Relaxed structures: SrSn5Te6

In SrSn5Te6, every Sn atom was replaced by Ge or Pb. Each began in the structure of SrSn5Te6, and the atoms and the lattice relaxed within its symmetry.

SrSn5Te6 (C2/m), relaxed in HSE06 (VASP):
{"group": "C2/m", "cell": {"a": 7.873, "b": 13.641, "c": 7.87, "beta": 109.46}, "sites": [["Sn", "2d", 0, 0.5, 0.5], ["Sn", "4g", 0, 0.3335, 0], ["Sn", "4h", 0, 0.1645, 0.5], ["Sr", "2a", 0, 0, 0], ["Te", "4i", 0.2417, 0.5, 0.2515], ["Te", "8j", 0.244, 0.3291, 0.7447]]}

SrGe5Te6 (C2/m), unstable to distortion according to a learned potential, relaxed in PBEsol (GPAW):
{"group": "C2/m", "cell": {"a": 7.427, "b": 12.79, "c": 7.377, "beta": 109.44}, "sites": [["Ge", "2d", 0, 0.5, 0.5], ["Ge", "4g", 0, 0.3343, 0], ["Ge", "4h", 0, 0.1622, 0.5], ["Sr", "2a", 0, 0, 0], ["Te", "4i", 0.2312, 0.5, 0.2556], ["Te", "8j", 0.2357, 0.3235, 0.7377]]}

SrGe5Te6 (C2/m), unstable to distortion according to a learned potential, relaxed in r2SCAN (VASP):
{"group": "C2/m", "cell": {"a": 7.624, "b": 12.928, "c": 7.493, "beta": 108.5}, "sites": [["Ge", "2d", 0, 0.5, 0.5], ["Ge", "4g", 0, 0.3452, 0], ["Ge", "4h", 0, 0.1767, 0.5], ["Sr", "2a", 0, 0, 0], ["Te", "4i", 0.2247, 0.5, 0.2465], ["Te", "8j", 0.2331, 0.3266, 0.7351]]}

SrGe5Te6 (C2/m), held on the lattice of SrSn5Te6, relaxed in HSE06 (VASP):
{"group": "C2/m", "cell": {"a": 7.875, "b": 13.638, "c": 7.869, "beta": 109.44}, "sites": [["Ge", "2d", 0, 0.5, 0.5], ["Ge", "4g", 0, 0.3576, 0], ["Ge", "4h", 0, 0.1994, 0.5], ["Sr", "2a", 0, 0, 0], ["Te", "4i", 0.214, 0.5, 0.2342], ["Te", "8j", 0.2299, 0.334, 0.7278]]}

SrGe5Te6 (C2/m), held on the lattice of SrSn5Te6, relaxed in PBEsol (GPAW):
{"group": "C2/m", "cell": {"a": 7.782, "b": 13.469, "c": 7.773, "beta": 109.45}, "sites": [["Ge", "2d", 0, 0.5, 0.5], ["Ge", "4g", 0, 0.3527, 0], ["Ge", "4h", 0, 0.1887, 0.5], ["Sr", "2a", 0, 0, 0], ["Te", "4i", 0.2187, 0.5, 0.2419], ["Te", "8j", 0.232, 0.3298, 0.7315]]}

SrGe5Te6 (C2/m), held on the lattice of SrSn5Te6, relaxed in r2SCAN (VASP):
{"group": "C2/m", "cell": {"a": 7.901, "b": 13.667, "c": 7.889, "beta": 109.43}, "sites": [["Ge", "2d", 0, 0.5, 0.5], ["Ge", "4g", 0, 0.3589, 0], ["Ge", "4h", 0, 0.2008, 0.5], ["Sr", "2a", 0, 0, 0], ["Te", "4i", 0.2148, 0.5, 0.2348], ["Te", "8j", 0.2306, 0.3344, 0.728]]}
